Relaxed structures: FeIr4Co3

One point defect at a time was put into FeIr4Co3: Ir-on-Co antisite (next to 4 Fe and 8 Ir); Fe-on-Ir antisite. The perfect cell has 32 atoms. Its lattice was held, and the atoms relaxed.

FeIr4Co3 (I4/mmm), spin-polarized, relaxed in r2SCAN:
{"group": "I4/mmm", "cell": {"a": 3.803, "c": 14.186}, "sites": [["Co", "2b", 0, 0, 0.5], ["Co", "4e", 0, 0, 0.2501], ["Fe", "2a", 0, 0, 0], ["Ir", "8g", 0, 0.5, 0.127]]}

FeIr4Co3 (I4/mmm), spin-polarized, relaxed in PBEsol:
{"group": "I4/mmm", "cell": {"a": 3.711, "c": 14.185}, "sites": [["Co", "2b", 0, 0, 0.5], ["Co", "4e", 0, 0, 0.2505], ["Fe", "2a", 0, 0, 0], ["Ir", "8g", 0, 0.5, 0.1251]]}

A neutral Ir-on-Co antisite (next to 4 Fe and 8 Ir) in FeIr4Co3 (I4/mmm), 32-atom cell, spin-polarized, relaxed in PBEsol:
{"group": "C2/m", "cell": {"a": 10.497, "b": 10.497, "c": 7.562, "beta": 110.31}, "sites": [["Co", "2b", 0, 0.5, 0], ["Co", "4e", 0.25, 0.25, 0], ["Co", "4i", 0.1237, 0.5, 0.4978], ["Co", "4i", 0.1256, 0, 0.4991], ["Co", "8j", 0.1247, 0.2508, 0.499], ["Fe", "4g", 0, 0.2508, 0], ["Fe", "4i", 0.2494, 0.5, 0.9996], ["Ir", "2a", 0, 0, 0], ["Ir", "8j", 0.0625, 0.3751, 0.7502], ["Ir", "8j", 0.0631, 0.1264, 0.7449], ["Ir", "8j", 0.1874, 0.3753, 0.2493], ["Ir", "8j", 0.1906, 0.1266, 0.2556]]}

A neutral Fe-on-Ir antisite in FeIr4Co3 (I4/mmm), 32-atom cell, spin-polarized, relaxed in r2SCAN:
32
Lattice="0 7.6067 0 7.6067 0 0 -1.9017 -1.9017 -7.0928" pbc="T T T"
Co -0.018 -0.001 -7.081
Co 3.822 -0.004 -7.083
Fe -1.896 1.914 -7.088
Fe 1.896 1.903 -7.09
Co -0.01 3.805 -7.09
Fe 5.704 5.694 -7.091
Ir 1.901 0 -5.304
Ir -0.018 1.888 -5.3
Ir 3.824 1.886 -5.295
Ir 1.903 3.804 -5.3
Ir 5.705 3.804 -5.289
Ir -0.019 5.72 -5.286
Ir 3.822 5.72 -5.295
Fe 5.706 0.001 -5.239
Co 0.003 0.015 -3.558
Co 3.802 -0.003 -3.56
Co 5.709 1.899 -3.553
Co 3.811 3.806 -3.551
Co 1.91 5.715 -3.554
Co 5.696 5.71 -3.56
Co 1.897 1.892 -3.548
Co -0.007 3.788 -3.549
Ir 1.902 -0.001 -1.793
Ir 5.704 -0.002 -1.833
Ir 0 1.899 -1.771
Ir 3.804 1.901 -1.801
Ir 1.902 3.804 -1.804
Ir 5.704 3.804 -1.787
Ir -0.001 5.706 -1.815
Ir 3.802 5.706 -1.796
Fe 3.804 -0.001 -0.003
Co 5.714 5.708 -0.001

A neutral Fe-on-Ir antisite in FeIr4Co3 (I4/mmm), 32-atom cell, spin-polarized, relaxed in PBEsol:
32
Lattice="0 7.4225 0 7.4225 0 0 -1.8556 -1.8556 -7.0924" pbc="T T T"
Fe -1.851 -1.847 -7.085
Co -0.015 0.001 -7.081
Co 3.726 0.004 -7.087
Fe 5.567 1.847 -7.078
Ir 1.855 0 -5.321
Fe 5.567 -0.001 -5.287
Ir -0.018 1.84 -5.312
Ir 3.729 1.841 -5.317
Ir 1.855 3.711 -5.317
Ir 5.567 3.711 -5.317
Ir -0.018 5.582 -5.317
Ir 3.729 5.582 -5.32
Co -0.013 -0.004 -3.564
Co 3.725 0 -3.572
Co 3.71 3.711 -3.553
Co 5.568 5.581 -3.555
Co 5.564 1.842 -3.55
Co 1.86 1.857 -3.537
Co 0.001 3.718 -3.547
Co 1.854 5.567 -3.541
Ir 1.855 0.001 -1.774
Ir 5.568 0.001 -1.775
Ir 0 1.856 -1.773
Ir 3.712 1.855 -1.775
Ir 1.855 3.71 -1.775
Ir 5.568 3.71 -1.773
Ir -0.001 5.567 -1.772
Ir 3.712 5.567 -1.782
Fe 3.705 -0.003 -0.009
Fe 3.711 3.713 -0.003
Co 1.857 5.565 -0.003
Co 5.564 5.561 -0.008
